Crystal record: SrCr2Ge2O8 (P-3)

The starting structure is that of BaAl2Si2O8 (P-3), with Al replaced by Cr, Si replaced by Ge, and Ba replaced by Sr.

Method
VASP relaxed the atoms and the lattice in PBE+U, with PBE PAW potentials (O, Cr_pv, Ge_d, Sr_sv), a 520 eV cutoff, Gaussian smearing of 0.05 eV, U = 3.7 eV on Cr d and 5×5×3 k-points along the computed cell's own vectors. r2SCAN was run once at that geometry, with no U, from the same starting spins. Its potential for Cr has the 3p shell in the core. The spins are collinear and spin–orbit coupling is left out, so no moment has an orbital part. An atom's moment is the part within a sphere round it, so the atoms' moments needn't add up to the cell's. In a test, such moments on V to Ni lay typically 0.2 to 0.4 μB from measured ordered moments. In a test, a search of spin orders like the one below ended with antiparallel spins for three in four known antiferromagnets, and with parallel ones for seven in eight ferromagnets.

Computing times, on virtual CPUs of a shared Intel Xeon server
Method | k-points | Work | Runs | Total CPU time
PBE+U (VASP) | 5×5×3 | 1 cell of 13 atoms, relaxed | 7 | 90 min
r2SCAN (VASP) | 5×5×3 | 1 cell of 13 atoms, fixed geometry | 1 | 18 min
A total includes any relaxation, mostly from another method's geometry, and further runs for band edges, spin states, other properties or references, whose cells and meshes can differ.

A machine-learned potential finds that the relaxed structure, once disturbed, distorts and gains about 72 meV per atom or more. The PBE+U formation energy is against the pure elements, each relaxed by the same method but with no U on Cr. It includes the fitted corrections of Wang et al. (2021) that the Materials Project uses: −0.687 eV for each O and −1.999 eV for each Cr. In a test on known compounds, such values lay typically 0.05 eV per atom from measured enthalpies, and over 0.18 in one case of ten. It doesn't show whether the crystal is stable against other compounds.

Results
Property | Method and value
Net spin moment of the 13-atom cell | PBE+U gives 0.00 μB, r2SCAN gives 0.00 μB
Formation energy | PBE+U gives −2.251 eV/atom
Volume | PBE+U gives 16.17 Å³ per atom

In PBE+U the state given has antiparallel spins that cancel, and a gap at the computed k-points. Its spins started with sizes of 4 μB on Cr. The crystal was first relaxed from a start with parallel spins, and two other patterns of signs were then tried at that geometry. The lower lay 2 meV per atom of Cr below the first state, so it was relaxed in its turn and is the one given. The first had parallel spins, with a net moment of 6.00 μB for this cell. So small a difference leaves the true order open. The relaxation kept the symmetry of the atoms and their starting spins. Any distortions of under 0.02 Å were then averaged out.

Structure
The crystal is trigonal (P-3). Its 13-atom cell in JSON:
{"lattice_angstrom": [[5.4114, 0.0, 0.0], [-2.7057, 4.6864, 0.0], [0.0, 0.0, 8.2865]], "species": ["O", "O", "O", "O", "O", "O", "O", "O", "Cr", "Cr", "Ge", "Ge", "Sr"], "fractional": [[0.6667, 0.3333, 0.4727], [0.3333, 0.6667, 0.5273], [0.6158, 0.9986, 0.8121], [0.3828, 0.3842, 0.8121], [0.0014, 0.6172, 0.8121], [0.3842, 0.0014, 0.1879], [0.6172, 0.6158, 0.1879], [0.9986, 0.3828, 0.1879], [0.6667, 0.3333, 0.6967], [0.3333, 0.6667, 0.3033], [0.6667, 0.3333, 0.2602], [0.3333, 0.6667, 0.7398], [0.0, 0.0, 0.0]]}

Spin moments in μB, in the same order of atoms:
PBE+U: −0.03 0.03 0.00 0.00 0.00 0.00 0.00 0.00 2.87 −2.87 0.00 0.00 0.00
r2SCAN: −0.01 0.01 0.01 0.01 0.01 −0.01 −0.01 −0.01 2.78 −2.78 0.01 −0.01 0.00